Relaxed structures: Bi3Sb5

In Bi3Sb5, every Sb atom was replaced by As or Sn. Each began in the structure of Bi3Sb5, and the atoms and the lattice relaxed within its symmetry.

Bi3Sb5 (R3m), relaxed in LDA (SIESTA):
{"group": "R3m", "cell": {"a": 8.769, "c": 11.299}, "sites": [["Bi", "9b", 0.167, 0.3341, 0.0967], ["Sb", "3a", 0, 0, 0.2369], ["Sb", "3a", 0, 0, 0.7666], ["Sb", "9b", 0.1695, 0.339, 0.5688]]}

Sn5Bi3 (R3m), relaxed in LDA (SIESTA):
{"group": "R3m", "cell": {"a": 8.743, "c": 10.696}, "sites": [["Bi", "9b", 0.0197, 0.5098, 0.2557], ["Sn", "3a", 0, 0, 0.2326], ["Sn", "3a", 0, 0, 0.7778], ["Sn", "9b", 0.1714, 0.3429, 0.0742]]}
